Crystal record: Cs2BaV4O12 (P4/mmm)

The starting structure is that of Cs2SrV4O12 (P4/mmm), with Sr replaced by Ba.

Method
VASP relaxed the atoms and the lattice in PBE+U, with PBE PAW potentials (O, V_pv, Cs_sv, Ba_sv_GW), a 520 eV cutoff, Gaussian smearing of 0.05 eV, U = 3.25 eV on V d and 3×3×4 k-points along the computed cell's own vectors. r2SCAN was run once at that geometry, with no U, from the same starting spins. The spins are collinear and spin–orbit coupling is left out, so no moment has an orbital part. An atom's moment is the part within a sphere round it, so the atoms' moments needn't add up to the cell's.

Computing times, on virtual CPUs of a shared Intel Xeon server
Method | k-points | Work | Runs | Total CPU time
PBE+U (VASP) | 3×3×4 | 1 cell of 19 atoms, relaxed | 4 | 69 min
r2SCAN (VASP) | 3×3×4 | 1 cell of 19 atoms, fixed geometry | 1 | 44 min
A total includes any relaxation, mostly from another method's geometry, and further runs for band edges, spin states, other properties or references, whose cells and meshes can differ.

The PBE+U formation energy is against the pure elements, each relaxed by the same method but with no U on V. It includes the fitted corrections of Wang et al. (2021) that the Materials Project uses: −0.687 eV for each O and −1.700 eV for each V. In a test on known compounds, such values lay typically 0.05 eV per atom from measured enthalpies, and over 0.18 in one case of ten. It doesn't show whether the crystal is stable against other compounds.

Structure
The crystal is tetragonal (P4/mmm). Its 19-atom cell in POSCAR format:
Cs2BaV4O12
1.0
8.2326 0 0
0 8.2326 0
0 0 5.7908
O V Cs Ba
12 4 2 1
Direct
0.7003 0.7003 0.7619
0.2997 0.2997 0.7619
0.7003 0.2997 0.7619
0.2997 0.7003 0.7619
0.2997 0.7003 0.2381
0.2997 0.2997 0.2381
0.7003 0.7003 0.2381
0.7003 0.2997 0.2381
0.2574 0 0
0 0.2574 0
0 0.7426 0
0.7426 0 0
0.2177 0.2177 0
0.7823 0.2177 0
0.2177 0.7823 0
0.7823 0.7823 0
0 0.5 0.5
0.5 0 0.5
0.5 0.5 0.5

Spin moments in μB, in the same order of atoms:
PBE+U: 0.00 0.00 0.00 0.00 0.00 0.00 0.00 0.00 0.00 0.00 0.00 0.00 0.00 0.00 0.00 0.00 0.00 0.00 0.00
r2SCAN: 0.00 0.00 0.00 0.00 0.00 0.00 0.00 0.00 0.00 0.00 0.00 0.00 0.00 0.00 0.00 0.00 0.00 0.00 0.00

Results
Property | Method and value
Net spin moment of the 19-atom cell | PBE+U gives 0.00 μB, r2SCAN gives 0.01 μB
Formation energy | PBE+U gives −2.578 eV/atom
Volume | PBE+U gives 20.66 Å³ per atom

In PBE+U the state given has no atom with a moment of 0.1 μB or more, and a gap at the computed k-points. Its spins started with sizes of 3 μB on V. The crystal was first relaxed from a start with parallel spins, and two other patterns of signs were then tried at that geometry. Both ended with much the same moments as the first. An order that wasn't tried may lie lower. The relaxation kept the symmetry of the atoms and their starting spins. Any distortions of under 0.02 Å were then averaged out.